Relaxed structures: Pb2SeTe

Films of Pb2SeTe with (11-20) faces were cut to different thicknesses. Each has the bulk's composition, and bare surfaces. Indices refer to the conventional cell of the ordered crystal (R-3m). The in-plane lattice was held at the bulk's, and all atoms relaxed.

The (11-20) surface of Pb2SeTe (R-3m), 4.5 Å film, relaxed in PBE (GPAW):
8
Lattice="7.8141 -0.0004 0 -2.6025 7.3652 0 0 0 15.2594" pbc="T T F"
Te -1.301 3.683 6.434
Se 3.907 0 6.723
Pb 1.377 1.804 6.773
Pb 3.834 5.56 6.773
Pb 5.136 1.878 8.487
Se 2.606 3.682 8.536
Pb 0.076 5.487 8.487
Te 0 0 8.825

The (11-20) surface of Pb2SeTe (R-3m), 4.5 Å film, relaxed in LDA (CP2K):
8
Lattice="7.5586 -0.0052 0 -2.522 7.1372 0 0 0 15.2594" pbc="T T F"
Te -1.261 3.569 6.467
Se 3.779 -0.003 6.743
Pb 1.337 1.748 6.783
Pb 3.7 5.384 6.783
Pb 4.961 1.816 8.476
Se 2.518 3.566 8.517
Pb 0.076 5.316 8.476
Te 0 0 8.793

The (11-20) surface of Pb2SeTe (R-3m), 6.8 Å film, relaxed in PBE (GPAW):
12
Lattice="7.8141 -0.0004 0 -2.6025 7.3652 0 0 0 17.5187" pbc="T T F"
Te -1.301 3.683 6.447
Se 3.907 0 6.702
Pb 1.491 1.84 6.655
Pb 3.721 5.525 6.655
Te 0 0 8.759
Pb 5.194 1.877 8.759
Se 2.606 3.682 8.759
Pb 0.017 5.488 8.759
Se 3.907 0 10.817
Pb 1.491 1.84 10.863
Pb 3.721 5.525 10.863
Te -1.301 3.683 11.072

The (11-20) surface of Pb2SeTe (R-3m), 6.8 Å film, relaxed in LDA (CP2K):
12
Lattice="7.5586 -0.0052 0 -2.522 7.1372 0 0 0 17.5187" pbc="T T F"
Te -1.261 3.569 6.536
Pb 1.431 1.799 6.715
Pb 3.605 5.333 6.715
Se 3.779 -0.003 6.777
Te 0 0 8.759
Pb 5.005 1.797 8.759
Se 2.518 3.566 8.759
Pb 0.031 5.335 8.759
Se 3.779 -0.003 10.742
Pb 1.431 1.799 10.804
Pb 3.605 5.333 10.804
Te -1.261 3.569 10.982

The (11-20) surface of Pb2SeTe (R-3m), 9.0 Å film, relaxed in PBE (GPAW):
16
Lattice="7.8141 -0.0004 0 -2.6025 7.3652 0 0 0 19.7781" pbc="T T F"
Te -1.301 3.683 6.323
Se 3.907 0 6.553
Pb 1.426 1.852 6.672
Pb 3.785 5.513 6.672
Pb 5.14 1.858 8.394
Pb 0.072 5.506 8.394
Se 2.606 3.682 8.555
Te 0 0 8.661
Te -1.301 3.683 11.117
Se 3.907 0 11.223
Pb 1.373 1.824 11.384
Pb 3.838 5.541 11.384
Pb 5.087 1.831 13.106
Pb 0.125 5.534 13.106
Se 2.606 3.682 13.225
Te 0 0 13.455

The (11-20) surface of Pb2SeTe (R-3m), 9.0 Å film, relaxed in LDA (CP2K):
16
Lattice="7.5586 -0.0052 0 -2.522 7.1372 0 0 0 19.7781" pbc="T T F"
Te -1.261 3.569 6.471
Se 3.779 -0.003 6.665
Pb 1.389 1.816 6.832
Pb 3.648 5.316 6.832
Pb 4.956 1.779 8.487
Pb 0.08 5.353 8.487
Se 2.518 3.566 8.719
Te 0 0 8.757
Te -1.261 3.569 11.021
Se 3.779 -0.003 11.059
Pb 1.341 1.784 11.291
Pb 3.695 5.348 11.291
Pb 4.909 1.748 12.946
Pb 0.128 5.384 12.946
Se 2.518 3.566 13.113
Te 0 0 13.307
